Magnetic moments of NaLiNi6Ge4 (Immm)

The starting structure is that of NaPd3Si2 (Imm2), with Pd replaced by Ni, the Na on one of its sites replaced by Li, and Si replaced by Ge.

VASP relaxed the atoms and the lattice in PBE, with PBE PAW potentials (Li_sv, Na_pv, Ni_pv, Ge_d), a 520 eV cutoff, Gaussian smearing of 0.1 eV and 6×6×6 k-points along the computed cell's own vectors. The spins are collinear and spin–orbit coupling is left out, so no moment has an orbital part. An atom's moment is the part within a sphere round it, so the atoms' moments needn't add up to the cell's.

Computing times, on virtual CPUs of a shared server
Method | k-points | Work | Runs | Total CPU time
PBE (VASP) | 6×6×6 | 1 cell of 12 atoms, relaxed | 6 | 5.5 h
A total includes any relaxation, mostly from another method's geometry, and further runs for band edges, spin states, other properties or references, whose cells and meshes can differ.

The PBE formation energy is against the pure elements, each relaxed by the same method, and has no fitted corrections. In a test on known compounds, such values lay typically 0.05 eV per atom from measured enthalpies, and over 0.18 in one case of ten. It doesn't show whether the crystal is stable against other compounds.

Net spin moment of the 12-atom cell: PBE gives 0.00 μB
Formation energy: PBE gives −0.257 eV/atom
Volume: PBE gives 14.34 Å³ per atom

In PBE the state given has no atom with a moment of 0.1 μB or more, and no gap or one of under 0.1 eV. Its spins started with sizes of 1.5 μB on Ni. The crystal was first relaxed from a start with parallel spins, and two other patterns of signs were then tried at that geometry. Both ended with much the same moments as the first. An order that wasn't tried may lie lower. The relaxation kept the symmetry of the atoms and their starting spins. Any distortions of under 0.02 Å were then averaged out. The crystal started in the space group Imm2 and ended in Immm.

The crystal is orthorhombic (Immm). Its 12-atom cell in POSCAR format:
NaLiNi6Ge4
1.0
-3.7668 4.4428 2.57
3.7668 -4.4428 2.57
3.7668 4.4428 -2.57
Li Na Ni Ge
1 1 6 4
Direct
0.0012 0.5012 0.5
0.0012 0.0012 0
0.0012 0.0012 0.5
0.0012 0.5012 0
0.5012 0.5012 0.5
0.5012 0.7473 0.2461
0.5012 0.2552 0.7539
0.5012 0.0012 0
0.3397 0.0012 0.3384
0.3287 0.5012 0.8274
0.6628 0.0012 0.6616
0.6738 0.5012 0.1726

Spin moments in μB, in the same order of atoms:
PBE: 0.00 0.00 0.00 0.00 0.00 0.00 0.00 0.00 0.00 0.00 0.00 0.00